Relaxed structures: MgLa2SnO6

In MgLa2SnO6, every Sn atom was replaced by Ti, Cr or Mo. Each began in the structure of MgLa2SnO6, and the atoms and the lattice relaxed within its symmetry.

MgLa2SnO6 (R-3), relaxed in mBEEF (VASP):
{"group": "R-3", "cell": {"a": 5.701, "c": 13.809}, "sites": [["La", "6c", 0, 0, 0.2506], ["Mg", "3a", 0, 0, 0], ["O", "18f", 0.0032, 0.4126, 0.2504], ["Sn", "3b", 0, 0, 0.5]]}

MgLa2TiO6 (R-3), relaxed in r2SCAN (VASP):
{"group": "R-3", "cell": {"a": 5.589, "c": 13.452}, "sites": [["La", "6c", 0, 0, 0.2499], ["Mg", "3a", 0, 0, 0], ["O", "18f", 0.0095, 0.4342, 0.2488], ["Ti", "3b", 0, 0, 0.5]]}

MgLa2TiO6 (R-3), relaxed in mBEEF (VASP):
{"group": "R-3", "cell": {"a": 5.586, "c": 13.517}, "sites": [["La", "6c", 0, 0, 0.25], ["Mg", "3a", 0, 0, 0], ["O", "18f", 0.011, 0.4284, 0.2486], ["Ti", "3b", 0, 0, 0.5]]}

MgLa2CrO6 (R-3), spin-polarized, relaxed in r2SCAN (VASP):
{"group": "R-3", "cell": {"a": 5.53, "c": 13.293}, "sites": [["Cr", "3b", 0, 0, 0.5], ["La", "6c", 0, 0, 0.2503], ["Mg", "3a", 0, 0, 0], ["O", "18f", 0.0115, 0.4436, 0.2482]]}

MgLa2CrO6 (R-3), spin-polarized, relaxed in PBEsol (VASP):
{"group": "R-3", "cell": {"a": 5.503, "c": 13.184}, "sites": [["Cr", "3b", 0, 0, 0.5], ["La", "6c", 0, 0, 0.2506], ["Mg", "3a", 0, 0, 0], ["O", "18f", 0.0128, 0.4431, 0.2482]]}

MgLa2CrO6 (R-3), spin-polarized, relaxed in mBEEF (VASP):
{"group": "R-3", "cell": {"a": 5.533, "c": 13.343}, "sites": [["Cr", "3b", 0, 0, 0.5], ["La", "6c", 0, 0, 0.2504], ["Mg", "3a", 0, 0, 0], ["O", "18f", 0.0129, 0.4359, 0.2482]]}

MgLa2MoO6 (R-3), spin-polarized, relaxed in mBEEF (VASP):
{"group": "R-3", "cell": {"a": 5.669, "c": 13.555}, "sites": [["La", "6c", 0, 0, 0.25], ["Mg", "3a", 0, 0, 0], ["Mo", "3b", 0, 0, 0.5], ["O", "18f", 0.0033, 0.4173, 0.249]]}

MgLa2TiO6 (R-3), held on the lattice of MgLa2SnO6, relaxed in r2SCAN (VASP):
{"group": "R-3", "cell": {"a": 5.706, "c": 13.706}, "sites": [["La", "6c", 0, 0, 0.2511], ["Mg", "3a", 0, 0, 0], ["O", "18f", 0.0134, 0.4306, 0.2487], ["Ti", "3b", 0, 0, 0.5]]}

MgLa2TiO6 (R-3), held on the lattice of MgLa2SnO6, relaxed in PBEsol (VASP):
{"group": "R-3", "cell": {"a": 5.697, "c": 13.624}, "sites": [["La", "6c", 0, 0, 0.2521], ["Mg", "3a", 0, 0, 0], ["O", "18f", 0.015, 0.4284, 0.249], ["Ti", "3b", 0, 0, 0.5]]}

MgLa2TiO6 (R-3), held on the lattice of MgLa2SnO6, relaxed in mBEEF (VASP):
{"group": "R-3", "cell": {"a": 5.701, "c": 13.808}, "sites": [["La", "6c", 0, 0, 0.2512], ["Mg", "3a", 0, 0, 0], ["O", "18f", 0.0149, 0.4249, 0.2484], ["Ti", "3b", 0, 0, 0.5]]}
